Relaxed structures: Nb3VS10

In Nb3VS10, a fraction x of the Nb atoms was replaced by Ta. Every composition used one cell of 14 atoms with 3 of these sites, and the atoms and the lattice relaxed.

Nb3VS10 (Pm), relaxed in HSE06+D3 (VASP):
{"group": "Pm", "cell": {"a": 6.16, "b": 4.454, "c": 14.216, "beta": 90.34}, "sites": [["Nb", "1a", 0.8913, 0, 0.8497], ["Nb", "1a", 0.9004, 0, 0.1525], ["Nb", "1b", 0.0956, 0.5, 0.6443], ["S", "1a", 0.0505, 0, 0.001], ["S", "1a", 0.5503, 0, 0.8617], ["S", "1a", 0.5573, 0, 0.1458], ["S", "1a", 0.9462, 0, 0.6734], ["S", "1a", 0.9968, 0, 0.3236], ["S", "1b", 0.0384, 0.5, 0.8208], ["S", "1b", 0.0473, 0.5, 0.1845], ["S", "1b", 0.4265, 0.5, 0.3674], ["S", "1b", 0.4373, 0.5, 0.6343], ["S", "1b", 0.9523, 0.5, 0.4909], ["V", "1b", 0.1095, 0.5, 0.3501]]}

Nb3VS10 (Pm), relaxed in rVV10 (our DFT code):
{"group": "Pm", "cell": {"a": 5.884, "b": 4.487, "c": 14.55, "beta": 90.13}, "sites": [["Nb", "1a", 0.886, 0, 0.8498], ["Nb", "1a", 0.8894, 0, 0.1534], ["Nb", "1b", 0.1057, 0.5, 0.6444], ["S", "1a", 0.04, 0, 0.0016], ["S", "1a", 0.5205, 0, 0.8579], ["S", "1a", 0.5224, 0, 0.1498], ["S", "1a", 0.9443, 0, 0.6731], ["S", "1a", 0.9902, 0, 0.3246], ["S", "1b", 0.0465, 0.5, 0.8212], ["S", "1b", 0.0475, 0.5, 0.1844], ["S", "1b", 0.4589, 0.5, 0.3621], ["S", "1b", 0.4714, 0.5, 0.6357], ["S", "1b", 0.96, 0.5, 0.4917], ["V", "1b", 0.1171, 0.5, 0.3503]]}

Nb3VS10 (Pm), relaxed in r2SCAN+D3(BJ) (our DFT code):
{"group": "Pm", "cell": {"a": 5.892, "b": 4.467, "c": 14.337, "beta": 90.16}, "sites": [["Nb", "1a", 0.8861, 0, 0.849], ["Nb", "1a", 0.8902, 0, 0.1541], ["Nb", "1b", 0.1055, 0.5, 0.6451], ["S", "1a", 0.0388, 0, 0.0015], ["S", "1a", 0.5253, 0, 0.8572], ["S", "1a", 0.5279, 0, 0.1505], ["S", "1a", 0.9493, 0, 0.673], ["S", "1a", 0.995, 0, 0.3246], ["S", "1b", 0.0416, 0.5, 0.8212], ["S", "1b", 0.0437, 0.5, 0.1845], ["S", "1b", 0.4528, 0.5, 0.3619], ["S", "1b", 0.4664, 0.5, 0.6363], ["S", "1b", 0.9613, 0.5, 0.4916], ["V", "1b", 0.116, 0.5, 0.3495]]}

Nb3VS10 (Pm), relaxed in r2SCAN+D3(BJ)+SOC (our DFT code):
{"group": "Pm", "cell": {"a": 5.893, "b": 4.467, "c": 14.336, "beta": 90.16}, "sites": [["Nb", "1a", 0.886, 0, 0.849], ["Nb", "1a", 0.8904, 0, 0.1541], ["Nb", "1b", 0.1053, 0.5, 0.6451], ["S", "1a", 0.0389, 0, 0.0015], ["S", "1a", 0.5253, 0, 0.8572], ["S", "1a", 0.5282, 0, 0.1505], ["S", "1a", 0.9489, 0, 0.6729], ["S", "1a", 0.9951, 0, 0.3246], ["S", "1b", 0.0416, 0.5, 0.8212], ["S", "1b", 0.0441, 0.5, 0.1844], ["S", "1b", 0.4527, 0.5, 0.362], ["S", "1b", 0.4661, 0.5, 0.6363], ["S", "1b", 0.9612, 0.5, 0.4916], ["V", "1b", 0.1161, 0.5, 0.3495]]}

TaNb2VS10 (Pm), relaxed in rVV10 (our DFT code):
{"group": "Pm", "cell": {"a": 5.873, "b": 4.494, "c": 14.547, "beta": 90.23}, "sites": [["Nb", "1a", 0.8875, 0, 0.8503], ["Nb", "1a", 0.8875, 0, 0.1538], ["S", "1a", 0.0402, 0, 0.0016], ["S", "1a", 0.52, 0, 0.1498], ["S", "1a", 0.5214, 0, 0.8571], ["S", "1a", 0.9506, 0, 0.6726], ["S", "1a", 0.9889, 0, 0.3244], ["S", "1b", 0.0445, 0.5, 0.1845], ["S", "1b", 0.046, 0.5, 0.8196], ["S", "1b", 0.4574, 0.5, 0.3628], ["S", "1b", 0.4743, 0.5, 0.6355], ["S", "1b", 0.9596, 0.5, 0.4922], ["Ta", "1b", 0.1066, 0.5, 0.6448], ["V", "1b", 0.1152, 0.5, 0.351]]}

TaNb2VS10 (Pm), relaxed in r2SCAN+D3(BJ) (our DFT code):
{"group": "Pm", "cell": {"a": 5.882, "b": 4.473, "c": 14.334, "beta": 90.21}, "sites": [["Nb", "1a", 0.8878, 0, 0.8494], ["Nb", "1a", 0.8883, 0, 0.1544], ["S", "1a", 0.0391, 0, 0.0015], ["S", "1a", 0.5255, 0, 0.1506], ["S", "1a", 0.5265, 0, 0.8566], ["S", "1a", 0.9559, 0, 0.6724], ["S", "1a", 0.9936, 0, 0.3242], ["S", "1b", 0.0408, 0.5, 0.1846], ["S", "1b", 0.0415, 0.5, 0.8196], ["S", "1b", 0.4512, 0.5, 0.3626], ["S", "1b", 0.4686, 0.5, 0.636], ["S", "1b", 0.9609, 0.5, 0.4922], ["Ta", "1b", 0.1062, 0.5, 0.6455], ["V", "1b", 0.114, 0.5, 0.3503]]}

TaNb2VS10 (Pm), relaxed in r2SCAN+D3(BJ)+SOC (our DFT code):
{"group": "Pm", "cell": {"a": 5.882, "b": 4.471, "c": 14.332, "beta": 90.21}, "sites": [["Nb", "1a", 0.8879, 0, 0.8494], ["Nb", "1a", 0.8886, 0, 0.1544], ["S", "1a", 0.0395, 0, 0.0014], ["S", "1a", 0.5257, 0, 0.1505], ["S", "1a", 0.5266, 0, 0.8567], ["S", "1a", 0.9557, 0, 0.6724], ["S", "1a", 0.9934, 0, 0.3243], ["S", "1b", 0.0413, 0.5, 0.1846], ["S", "1b", 0.0416, 0.5, 0.8195], ["S", "1b", 0.4509, 0.5, 0.3629], ["S", "1b", 0.4684, 0.5, 0.636], ["S", "1b", 0.9605, 0.5, 0.4923], ["Ta", "1b", 0.1061, 0.5, 0.6455], ["V", "1b", 0.1138, 0.5, 0.3504]]}

Ta2NbVS10 (Pm), relaxed in rVV10 (our DFT code):
{"group": "Pm", "cell": {"a": 5.87, "b": 4.501, "c": 14.528, "beta": 90.12}, "sites": [["Nb", "1a", 0.8884, 0, 0.8508], ["S", "1a", 0.0398, 0, 0.0021], ["S", "1a", 0.5194, 0, 0.1498], ["S", "1a", 0.5222, 0, 0.8577], ["S", "1a", 0.9527, 0, 0.6726], ["S", "1a", 0.9879, 0, 0.3238], ["S", "1b", 0.0416, 0.5, 0.1833], ["S", "1b", 0.0462, 0.5, 0.8197], ["S", "1b", 0.4559, 0.5, 0.3618], ["S", "1b", 0.4758, 0.5, 0.6354], ["S", "1b", 0.9599, 0.5, 0.4922], ["Ta", "1a", 0.8885, 0, 0.1547], ["Ta", "1b", 0.108, 0.5, 0.6452], ["V", "1b", 0.1135, 0.5, 0.3509]]}

Ta2NbVS10 (Pm), relaxed in r2SCAN+D3(BJ) (our DFT code):
{"group": "Pm", "cell": {"a": 5.879, "b": 4.479, "c": 14.317, "beta": 90.13}, "sites": [["Nb", "1a", 0.889, 0, 0.85], ["S", "1a", 0.0386, 0, 0.0021], ["S", "1a", 0.5255, 0, 0.1504], ["S", "1a", 0.5276, 0, 0.8572], ["S", "1a", 0.9578, 0, 0.6724], ["S", "1a", 0.9928, 0, 0.3236], ["S", "1b", 0.0371, 0.5, 0.1834], ["S", "1b", 0.0419, 0.5, 0.8197], ["S", "1b", 0.4495, 0.5, 0.3618], ["S", "1b", 0.47, 0.5, 0.6359], ["S", "1b", 0.9611, 0.5, 0.4922], ["Ta", "1a", 0.8894, 0, 0.1553], ["Ta", "1b", 0.1075, 0.5, 0.6458], ["V", "1b", 0.1122, 0.5, 0.3502]]}

Ta2NbVS10 (Pm), relaxed in r2SCAN+D3(BJ)+SOC (our DFT code):
{"group": "Pm", "cell": {"a": 5.88, "b": 4.477, "c": 14.311, "beta": 90.14}, "sites": [["Nb", "1a", 0.8891, 0, 0.85], ["S", "1a", 0.0392, 0, 0.0021], ["S", "1a", 0.5259, 0, 0.1502], ["S", "1a", 0.5278, 0, 0.8574], ["S", "1a", 0.9576, 0, 0.6723], ["S", "1a", 0.9924, 0, 0.3235], ["S", "1b", 0.0375, 0.5, 0.1833], ["S", "1b", 0.0422, 0.5, 0.8196], ["S", "1b", 0.4491, 0.5, 0.362], ["S", "1b", 0.4697, 0.5, 0.6359], ["S", "1b", 0.9606, 0.5, 0.4923], ["Ta", "1a", 0.8897, 0, 0.1552], ["Ta", "1b", 0.1073, 0.5, 0.6458], ["V", "1b", 0.1119, 0.5, 0.3502]]}

Ta3VS10 (Pm), relaxed in HSE06+D3 (VASP):
{"group": "Pm", "cell": {"a": 6.164, "b": 4.479, "c": 14.237, "beta": 90.26}, "sites": [["S", "1a", 0.0518, 0, 0.0012], ["S", "1a", 0.5522, 0, 0.8629], ["S", "1a", 0.5559, 0, 0.1462], ["S", "1a", 0.9562, 0, 0.6747], ["S", "1a", 0.9985, 0, 0.3223], ["S", "1b", 0.0332, 0.5, 0.8189], ["S", "1b", 0.0409, 0.5, 0.1843], ["S", "1b", 0.4225, 0.5, 0.3681], ["S", "1b", 0.4398, 0.5, 0.6326], ["S", "1b", 0.9503, 0.5, 0.491], ["Ta", "1a", 0.895, 0, 0.8508], ["Ta", "1a", 0.9009, 0, 0.1529], ["Ta", "1b", 0.0964, 0.5, 0.6437], ["V", "1b", 0.1063, 0.5, 0.3504]]}

Ta3VS10 (Pm), relaxed in rVV10 (our DFT code):
{"group": "Pm", "cell": {"a": 5.859, "b": 4.506, "c": 14.525, "beta": 90.23}, "sites": [["S", "1a", 0.0399, 0, 0.0018], ["S", "1a", 0.5195, 0, 0.1492], ["S", "1a", 0.5201, 0, 0.858], ["S", "1a", 0.9541, 0, 0.6742], ["S", "1a", 0.9905, 0, 0.3236], ["S", "1b", 0.041, 0.5, 0.8201], ["S", "1b", 0.0414, 0.5, 0.1837], ["S", "1b", 0.4581, 0.5, 0.3617], ["S", "1b", 0.4755, 0.5, 0.6359], ["S", "1b", 0.9599, 0.5, 0.4921], ["Ta", "1a", 0.8885, 0, 0.8504], ["Ta", "1a", 0.8893, 0, 0.154], ["Ta", "1b", 0.1071, 0.5, 0.6447], ["V", "1b", 0.1151, 0.5, 0.3505]]}

Ta3VS10 (Pm), relaxed in r2SCAN+D3(BJ) (our DFT code):
{"group": "Pm", "cell": {"a": 5.868, "b": 4.482, "c": 14.313, "beta": 90.21}, "sites": [["S", "1a", 0.0386, 0, 0.0017], ["S", "1a", 0.5258, 0, 0.15], ["S", "1a", 0.526, 0, 0.8575], ["S", "1a", 0.9589, 0, 0.6741], ["S", "1a", 0.9949, 0, 0.3234], ["S", "1b", 0.0362, 0.5, 0.82], ["S", "1b", 0.0374, 0.5, 0.1837], ["S", "1b", 0.4517, 0.5, 0.3616], ["S", "1b", 0.4697, 0.5, 0.6364], ["S", "1b", 0.9609, 0.5, 0.4922], ["Ta", "1a", 0.889, 0, 0.8497], ["Ta", "1a", 0.8904, 0, 0.1546], ["Ta", "1b", 0.1066, 0.5, 0.6453], ["V", "1b", 0.1138, 0.5, 0.3498]]}

Ta3VS10 (Pm), relaxed in r2SCAN+D3(BJ)+SOC (our DFT code):
{"group": "Pm", "cell": {"a": 5.87, "b": 4.48, "c": 14.304, "beta": 90.21}, "sites": [["S", "1a", 0.039, 0, 0.0016], ["S", "1a", 0.5261, 0, 0.8576], ["S", "1a", 0.5261, 0, 0.1499], ["S", "1a", 0.9589, 0, 0.6742], ["S", "1a", 0.9948, 0, 0.3234], ["S", "1b", 0.0361, 0.5, 0.82], ["S", "1b", 0.0377, 0.5, 0.1835], ["S", "1b", 0.4514, 0.5, 0.3617], ["S", "1b", 0.4695, 0.5, 0.6363], ["S", "1b", 0.9608, 0.5, 0.4922], ["Ta", "1a", 0.8888, 0, 0.8497], ["Ta", "1a", 0.8905, 0, 0.1546], ["Ta", "1b", 0.1066, 0.5, 0.6454], ["V", "1b", 0.1138, 0.5, 0.3498]]}
